Relaxed structures: Y2Si2O7

Films of Y2Si2O7 with (010) faces were cut to different thicknesses. Each has the bulk's composition, and bare surfaces. Indices refer to the conventional cell of the ordered crystal (P21/c). The in-plane lattice was held at the bulk's, and all atoms relaxed.

The (010) surface of Y2Si2O7 (P21/c), 5.4 Å film, relaxed in PBEsol (GPAW):
11
Lattice="5.5661 -0.0009 0 -0.4923 4.694 0 0 0 17.3901" pbc="T T F"
O 3.503 2.01 6.635
O 0.004 3.91 6.593
Y 2.245 0.346 7.127
Si 4.483 3.044 7.443
O 3.349 4.039 8.209
O -0.246 2.347 8.695
O 1.725 0.655 9.181
Si 0.591 1.65 9.947
Y 2.829 4.347 10.264
O 5.07 0.783 10.797
O 1.571 2.683 10.756

The (010) surface of Y2Si2O7 (P21/c), 10.8 Å film, relaxed in PBEsol (GPAW):
22
Lattice="5.5661 -0.0009 0 -0.4923 4.694 0 0 0 22.7991" pbc="T T F"
O 3.605 2.009 6.488
O 0.15 3.831 6.765
Y 2.295 0.458 7.151
Si 4.478 3.012 7.428
O 3.326 4.018 8.128
O 5.059 2.191 8.772
O 1.892 0.971 9.195
Si 0.566 1.674 9.907
Y 2.919 4.15 10.317
O 5.301 0.562 10.785
O 1.098 2.935 10.82
O 2.518 0.562 12.014
O 3.881 2.934 11.979
Y 0.136 4.151 12.482
Si 3.349 1.674 12.892
O 4.675 0.971 13.604
O 2.276 2.191 14.028
O 0.543 4.018 14.671
Si 1.695 3.013 15.371
Y 5.078 0.458 15.648
O 2.933 3.831 16.034
O 0.822 2.01 16.311

The (010) surface of Y2Si2O7 (P21/c), 16.2 Å film, relaxed in PBEsol (GPAW):
33
Lattice="5.5661 -0.0009 0 -0.4923 4.694 0 0 0 28.2081" pbc="T T F"
O 3.574 2.049 6.479
O 0.109 3.9 6.743
Y 2.28 0.486 7.15
Si 4.46 3.049 7.411
O 3.304 4.034 8.139
O 5.09 2.205 8.713
O 1.894 0.994 9.207
Si 0.554 1.703 9.89
Y 2.884 4.201 10.318
O 5.279 0.589 10.754
O 1.081 2.963 10.806
O 3.889 2.927 11.898
O 2.494 0.588 12.091
Y 0.094 4.168 12.472
Si 3.422 1.693 12.875
O 4.738 0.956 13.551
O 2.537 2.347 14.104
O 0.336 3.737 14.657
Si 1.652 3 15.333
Y 4.979 0.525 15.736
O 2.58 4.105 16.117
O 1.184 1.766 16.31
O 3.993 1.73 17.402
O -0.206 4.104 17.454
Y 2.19 0.492 17.89
Si 4.52 2.99 18.318
O 3.18 3.699 19.001
O -0.016 2.488 19.495
O 1.77 0.659 20.069
Si 0.614 1.644 20.797
Y 2.794 4.207 21.058
O 4.965 0.793 21.465
O 1.5 2.645 21.729
